Ta2RuCN2 (Pm)

Ta2RuCN2 was built from Ta2NbCN2 (Pm; itself made from TaN by substitution) by replacing Nb by Ru.

How was it computed?
Structure relaxed by r2SCAN in our DFT code. Relaxed separately: the hybrid HSE06 (our DFT code).

Computing times, on virtual CPUs of a shared AMD EPYC server
Method | k-points | One run
r2SCAN (our DFT code) | 8×13×8 | 1.9 min on 1 CPU
MS-PBEl (VASP) | 8×13×8 | not given
r2SCAN+SOC (our DFT code) | 8×13×8 | 2.4 min on 8 CPUs
HSE06 (our DFT code) | 7×11×7 | 70 s on 4 CPUs
HSE03+SOC (our DFT code) | 7×11×7 | 3.8 min on 12 CPUs
PBEsol+DMFT (w2dynamics) | 12×8×8 | not given
One run is the wall time to compute the 6-atom cell from scratch, at fixed geometry with those k-points, plus any analysis of its bands, orbitals and charges, which differs between methods. DMFT's k-points and times are for primitive cells, which can have fewer atoms, and one run covers its bands and all the iterations of its loop.

A machine-learned potential finds that this structure, once disturbed, distorts and gains at least 161 meV per atom. The formation energy's elemental references include diamond-cubic C. The plasma energy is the unscreened one, from the bands' slopes on the Fermi surface, which was sampled on a fine grid of its own, and not on the k-mesh. It is not the plasmon's energy, which is shifted by transitions between bands. Among metals that have been measured, Drude fits to optical data mostly come within 10% of such values for simple and noble metals. They are up to about 40% lower for transition metals and their compounds, and lower still for strongly correlated ones. The mean over directions is a root mean square. Spin-orbit coupling can matter with Ta: in tests on metals with 5d elements, it lowered the plasma energy by 5% typically and 17% at most. The product ρλ of resistivity and mean free path follows from the Fermi surface alone, which was sampled on a fine grid of its own, and not on the k-mesh. It assumes one mean free path λ for all electrons, and gives neither ρ nor λ by itself. The smaller it is, the less resistivity a thin film's or wire's surfaces add. As a guide to real films it is rough: among metals that have been measured, fits to resistivity against thickness match it for some, and are larger for most, at times tenfold. The mean over directions is a harmonic one. Spin-orbit coupling can matter with Ta: in tests on W and Pt, it raised ρλ by 10 to 25%. HSE06 tends to make a metal's bands too wide and its moments too large, so a GGA is often nearer to measurement.

Where are the atoms?
The crystal is monoclinic (Pm). Its primitive cell in extended XYZ format, in Å:
6
Lattice="5.2577 0 0.1924 0 2.9232 0 -2.4648 0 4.3866" pbc="T T T"
C 4.259 0 1.922
N -0.49 0 4.405
N 1.646 0 2.848
Ru 2.885 1.462 1.668
Ta 2.767 0 4.482
Ta 0.103 1.462 2.99

What does the calculation predict?
Property | r2SCAN | HSE06
Formation energy (eV/atom) | −0.351 | −0.266
Volume per atom (Å³) | 11.47 | 11.24
Drude plasma energy (mean over directions), in eV | 2.96 | n/a
Resistivity times mean free path, ρλ (mean over directions), in 10⁻¹⁶ Ω m² | 16.4 | n/a

It has no band gap in r2SCAN, and the states at the Fermi level are mainly Ru d and Ta d. It has none in HSE06 or HSE03+SOC either. MS-PBEl in the program VASP disagrees on the formation energy, giving −0.113 eV/atom. Dynamical mean-field theory (PBEsol+DMFT in w2dynamics; U = 4.8 eV and J = 0.62 eV on Ru d; a static U of 6 eV on N p) describes the paramagnet at 600 K. Such results depend on U and J, and some true Mott insulators stay metals. The paramagnet is a Fermi liquid. It has a mass enhancement of 1.1 and no large unscreened d moment.

What is known of its stability?
At 0 K, PBEsol in our DFT code finds it unstable, with imaginary vibration at the zone centre (down to 42i cm⁻¹).